Mg4Pd3In (P4/mmm)

The starting structure is a calculated one from the Alexandria database (agm005965528).

Method
VASP relaxed the cell in r2SCAN, with PBE PAW potentials (Mg, Pd, In_d), a 450 eV cutoff, Gaussian smearing of 0.1 eV. A copy was also relaxed with PBEsol (VASP) and the machine-learned potential PET-MAD-S 1.6.

Computing times, on virtual CPUs of a shared Intel Xeon server
Method | k-points | One run
r2SCAN (VASP) | 9×9×6 | not given
r2SCAN (GPAW) | 9×9×6 | 2.4 min on 8 CPUs
PBEsol (VASP) | 9×9×6 | not given
rSCAN (VASP) | 9×9×6 | not given
HLE17 (VASP) | 9×9×6 | not given
HSE06 (VASP) | 8×8×6 | not given
PET-MAD-S 1.6 | n/a | under 1 s on 1 CPU
One run is the wall time to compute the 8-atom cell from scratch, at fixed geometry with those k-points, plus any analysis of its bands, orbitals and charges, which differs between methods. HSE06 (VASP) takes its exact exchange from every second k-point along each axis.

The density of states is a broadened average over interpolated bands, and can be 20% or more from the value at the Fermi level itself. The k-mesh alone can make changes of about 3% in the density of states, so its trend here is hardly resolved.

Structure
The crystal is tetragonal, P4/mmm (No. 123), with a = 4.481 Å, c = 6.796 Å. Its sites are Mg 4i (0, 1/2, 0.229); Pd 1a (0, 0, 0), 1b (0, 0, 1/2), 1c (1/2, 1/2, 0); In 1d (1/2, 1/2, 1/2).

Properties
Property | r2SCAN | PBEsol | PET-MAD-S 1.6
Formation energy (eV/atom) | −0.581 | −0.553 | −0.580
Volume per atom (Å³) | 17.06 | 16.89 | 17.02
Bulk modulus (GPa) | n/a | 86 | 79
Density of states at E_F (states/eV per atom) | 0.32 | 0.33 | n/a
Highest phonon at Γ (cm⁻¹) | n/a | 293 | 292

It has no band gap in r2SCAN. It has none in HSE06 either.

Stability
At 0 K, PBEsol finds no imaginary vibration at the zone centre.